Relaxed structures: TiSnO4

In TiSnO4, one Sn atom in 5 was replaced by Ga or Sb. All runs used one cell of 30 atoms, in which the atoms and the lattice relaxed.

Ga substituting for Sn in TiSnO4 (I-4m2), 1 in 5, relaxed in LDA (VASP):
30
Lattice="-1.8978 5.6515 5.1157 -5.6974 -1.8852 -5.1157 -5.6974 -1.8852 5.1157" pbc="T T T"
Ti -5.688 -0.058 -2.547
O -1.84 0.014 -0.624
O -5.677 0.133 -0.561
Sn -3.746 -0.019 -0.026
Sn -7.584 0.111 0.011
O -7.56 -1.848 0.536
O -3.798 1.881 0.586
O -7.618 2.058 0.613
O -11.38 -0.023 2.1
O -7.611 0.015 2.1
O -3.757 -0.011 2.119
O -3.84 3.773 2.119
Ti -7.571 -1.863 2.536
O -7.596 3.764 2.493
Ti -7.606 1.935 2.569
Ti -3.798 1.881 2.553
O -9.485 -1.888 2.959
O -5.688 1.829 2.986
O -9.507 1.88 2.959
O -1.909 1.933 2.986
O -11.455 1.863 4.492
O -3.798 1.881 4.545
O -7.617 1.744 4.555
Sn -5.71 1.767 5.126
Sn -9.548 1.897 5.089
O -5.676 -0.181 5.729
O -5.734 3.725 5.651
Ti -5.724 3.741 7.652
O -7.596 3.764 8.023
Ga -7.596 3.764 10.05

Sb substituting for Sn in TiSnO4 (I-4m2), 1 in 5, spin-polarized, relaxed in LDA (VASP) (doubtful):
{"group": "I-4", "cell": {"a": 8.57, "c": 10.127}, "sites": [["O", "4e", 0, 0, 0.1987], ["O", "4f", 0, 0.5, 0.0552], ["O", "8g", 0.0976, 0.1986, 0.9497], ["O", "8g", 0.0991, 0.7017, 0.2907], ["O", "8g", 0.1002, 0.1997, 0.5557], ["O", "8g", 0.1015, 0.6994, 0.7054], ["Sb", "2a", 0, 0, 0], ["Sn", "8g", 0.0989, 0.7004, 0.4982], ["Ti", "2c", 0, 0.5, 0.25], ["Ti", "8g", 0.1021, 0.2023, 0.7503]]}
